Relaxed structures: VIr

In VIr, a fraction x of the Ir atoms was replaced by Ni. Every composition used one cell of 6 atoms with 3 of these sites, and the atoms and the lattice relaxed.

VIr (C2/m), relaxed in r2SCAN (VASP):
{"group": "C2/m", "cell": {"a": 3.881, "b": 3.879, "c": 3.639, "beta": 90.02}, "sites": [["Ir", "2d", 0, 0.5, 0.5], ["V", "2a", 0, 0, 0]]}

VIr (started in C2/m), relaxed in PBEsol (VASP):
{"group": "Cmmm", "cell": {"a": 3.848, "b": 3.852, "c": 3.634}, "sites": [["Ir", "2c", 0, 0.5, 0.5], ["V", "2a", 0, 0, 0]]}

V3NiIr2 (C2/m), relaxed in PBEsol (VASP):
{"group": "C2/m", "cell": {"a": 8.224, "b": 3.755, "c": 5.226, "beta": 107.44}, "sites": [["Ir", "4i", 0.1644, 0, 0.8209], ["Ni", "2d", 0, 0.5, 0.5], ["V", "2b", 0, 0.5, 0], ["V", "4i", 0.1642, 0, 0.3349]]}

V3Ni2Ir (C2/m), relaxed in PBEsol (VASP):
{"group": "C2/m", "cell": {"a": 8.202, "b": 3.641, "c": 5.165, "beta": 109.21}, "sites": [["Ir", "2d", 0, 0.5, 0.5], ["Ni", "4i", 0.1701, 0, 0.8436], ["V", "2b", 0, 0.5, 0], ["V", "4i", 0.1663, 0, 0.3283]]}

VNi (Cmmm), relaxed in r2SCAN (VASP):
{"group": "Cmmm", "cell": {"a": 3.537, "b": 3.539, "c": 3.709}, "sites": [["Ni", "2c", 0, 0.5, 0.5], ["V", "2a", 0, 0, 0]]}

VNi (Cmmm), relaxed in PBEsol (VASP):
{"group": "Cmmm", "cell": {"a": 3.521, "b": 3.522, "c": 3.686}, "sites": [["Ni", "2c", 0, 0.5, 0.5], ["V", "2a", 0, 0, 0]]}
